Relaxed structures: GaSb

Hydrostatic pressure was applied to GaSb. The atoms and the lattice relaxed at each pressure.

GaSb (F-43m), at 1 GPa, relaxed in MS2 (GPAW):
{"group": "F-43m", "cell": {"a": 6.073}, "sites": [["Ga", "4a", 0, 0, 0], ["Sb", "4d", 0.25, 0.25, 0.75]]}

GaSb (F-43m), at 2 GPa, relaxed in MS2 (GPAW):
{"group": "F-43m", "cell": {"a": 6.04}, "sites": [["Ga", "4a", 0, 0, 0], ["Sb", "4d", 0.25, 0.25, 0.75]]}

GaSb (F-43m), at 3 GPa, relaxed in MS2 (GPAW):
{"group": "F-43m", "cell": {"a": 6.01}, "sites": [["Ga", "4a", 0, 0, 0], ["Sb", "4d", 0.25, 0.25, 0.75]]}

GaSb (F-43m), at 4 GPa, relaxed in MS2 (GPAW):
{"group": "F-43m", "cell": {"a": 5.982}, "sites": [["Ga", "4a", 0, 0, 0], ["Sb", "4d", 0.25, 0.25, 0.75]]}
